Relaxed structures: HfSe2

In a sheet of HfSe2, a fraction x of the Se atoms was replaced by S. Every composition used one cell of 12 atoms with 8 of these sites, and the atoms and the in-plane lattice relaxed.

A sheet of Hf4Se3S5, relaxed in PBEsol (GPAW):
12
Lattice="7.274 0.0012 0 -3.6359 6.3001 0 0 0 16.069" pbc="T T F"
Se 1.821 1.049 6.426
Se 3.634 4.203 6.432
S 5.452 1.044 6.628
S 0.005 4.207 6.628
Hf 3.638 0 8.047
Hf 0 0.013 8.056
Hf -1.809 3.145 8.055
Hf 1.808 3.144 8.056
S 0.005 2.097 9.476
S 3.634 2.107 9.469
S -1.825 5.25 9.469
Se 1.826 5.247 9.673

A sheet of Hf4SeS7, relaxed in PBEsol (GPAW):
12
Lattice="7.2209 0 0 -3.6105 6.2535 0 0 0 16.0275" pbc="T T F"
S 1.805 1.042 6.553
S 5.416 1.034 6.559
S 0.007 4.173 6.559
S 3.603 4.173 6.559
Hf 0.01 0.006 7.993
Hf 3.6 0.006 7.993
Hf -1.805 3.127 8.001
Hf 1.805 3.115 7.993
S -0.003 2.086 9.44
S 3.614 2.086 9.44
S -1.805 5.208 9.44
Se 1.805 5.211 9.635
